Crystal record: Co3PdSe4S4 (C2/m)

This crystal was modelled from Co3NiSe8 (C2/m) by replacing 50% of the Se by S in an ordered pattern, then replacing Ni by Pd.

Method
The geometry is from r2SCAN+rVV10 (our DFT code, 500 eV cutoff) under symmetry constraints. Single-point runs followed with the hybrid HSE06 (our DFT code). Values from rVV10 (our DFT code) follow a separate relaxation.

Computing times, on virtual CPUs of a shared AMD EPYC server
Method | k-points | One run
r2SCAN+rVV10 (our DFT code) | 7×7×6 | 1.7 min on 2 CPUs
r2SCAN+rVV10 (VASP) | 7×7×6 | not given
rVV10 (our DFT code) | 7×7×6 | 1.8 min on 1 CPU
r2SCAN+rVV10 (our DFT code, second run) | 7×7×6 | 57 s on 2 CPUs
HSE06 (our DFT code) | 7×7×6 | 84 s on 12 CPUs
RPA@r2SCAN (VASP) | n/a | not given
PBEsol+DMFT (w2dynamics) | 6×6×6 | not given
One run is the wall time to compute the 12-atom cell from scratch, at fixed geometry with those k-points, plus any analysis of its bands, orbitals and charges, which differs between methods. The RPA's time for a cell covers about twenty starts of its program, on the primitive cell and several k-meshes, which count as one run. DMFT's k-points and times are for primitive cells, which can have fewer atoms, and one run covers its bands and all the iterations of its loop.

The properties listed below are for a state with no moment on Co. The formation energy's elemental references include the S8 molecule. HSE06 tends to make a metal's bands too wide and its moments too large, so a GGA is often nearer to measurement. The density of states is a broadened average over interpolated bands, and can be 20% or more from the value at the Fermi level itself.

Properties
Method | Formation energy (eV/atom) | Volume per atom (Å³) | Density of states within 0.4 eV of E_F (states/eV per atom) | Highest phonon at Γ (cm⁻¹)
r2SCAN+rVV10 | −0.375 | 16.91 | 0.52 | n/a
HSE06 | n/a | n/a | 0.31 | n/a
rVV10 | −0.338 | 17.89 | 0.71 | 306

It has no band gap in r2SCAN+rVV10, and the states at the Fermi level are mainly Co d, Se p and S p. It has none in HSE06 either. Dynamical mean-field theory (PBEsol+DMFT in w2dynamics; U = 7.3 eV and J = 0.88 eV on Co d; U = 5.1 eV and J = 0.7 eV on Pd d; a static U of 3 eV on S p and 3 eV on Se p) describes the paramagnet at 600 K. Such results depend on U and J, and some true Mott insulators stay metals. The paramagnet is a Fermi liquid. It has a mass enhancement of 1.2 and no large unscreened d moment.

Stability
At 0 K, rVV10 finds no imaginary vibration at the zone centre. The RPA's numerical error is about 5 meV per atom in a crystal with a clear gap and 15 in one without, or at times three times that, so it doesn't resolve smaller differences. Its formation energies count from magnetic elements whose own energies can be 0.1 to 0.2 eV per atom off. In RPA@r2SCAN (VASP), at the r2SCAN+rVV10 geometry, this crystal's formation energy from the elements is −0.319 eV/atom.

Structure
The crystal is monoclinic (C2/m). Its primitive cell in extended XYZ format, in Å:
12
Lattice="4.8476 -3.4829 0.0605 4.8476 3.4829 0.0605 -4.7317 0 5.9505" pbc="T T T"
Co 4.848 0 0.06
Co 0.058 1.741 3.005
Co 0.058 -1.741 3.005
Pd 0 0 0
Se -1.276 0 2.158
Se 6.24 0 3.914
Se 1.349 0 3.92
Se 3.615 0 2.152
S 5.957 -1.651 1.092
S -0.994 1.651 4.979
S -0.994 -1.651 4.979
S 5.957 1.651 1.092